Crystal record: Zr4CoNi3Ge4 (I-42m)

This crystal was modelled from ZrCoGe (P4/nmm) by replacing 75% of the Co by Ni in an ordered pattern.

Method
PBEsol: plane-wave DFT (Quantum ESPRESSO), gave the structure
SevenNet-0: machine-learned potential, relaxed for itself
r2SCAN: meta-GGA DFT (GPAW), at the PBEsol geometry

Computing times, on virtual CPUs of a shared Intel Xeon server
Method | k-points | One run
PBEsol (Quantum ESPRESSO) | 6×6×6 | 3 min on 8 CPUs
r2SCAN (GPAW) | 6×6×6 | not given
SevenNet-0 | n/a | under 1 s on 1 CPU
One run is the wall time to compute the 12-atom cell from scratch, at fixed geometry with those k-points, plus any analysis of its bands, orbitals and charges, which differs between methods.

The properties listed below are for a state with no moment on Co or Ni. The density of states is a broadened average over interpolated bands, and can be 20% or more from the value at the Fermi level itself.

Properties
Property | PBEsol | SevenNet-0 | r2SCAN
Formation energy (eV/atom) | −0.799 | −0.740 | n/a
Volume per atom (Å³) | 15.37 | 15.89 | n/a
Bulk modulus (GPa) | n/a | 147 | n/a
Density of states within 0.4 eV of E_F (states/eV per atom) | 0.69 | n/a | 0.62

It has no band gap in PBEsol, and the states at the Fermi level are mainly Ni d and Zr d.

Stability
At 0 K, SevenNet-0 finds no imaginary vibration in a supercell of 48 atoms. Its PBEsol energy of mixing from ZrCoGe and ZrNiGe in the P4/nmm structure is +5 meV/atom.

Structure
The crystal is tetragonal (I-42m). Its primitive cell in extended XYZ format, in Å:
12
Lattice="-3.7922 3.7922 0 -3.7922 -3.7922 0 3.7922 0 6.4114" pbc="T T T"
Ni 0 0 0
Ni -1.896 -1.896 0
Ni -1.896 1.896 0
Co -3.792 0 0
Ge 1.897 0 4.894
Ge -1.897 0 4.894
Ge -3.792 -1.897 1.517
Ge -3.792 1.897 1.517
Zr -5.679 0 2.088
Zr -1.906 0 2.088
Zr 0 1.886 4.323
Zr 0 -1.886 4.323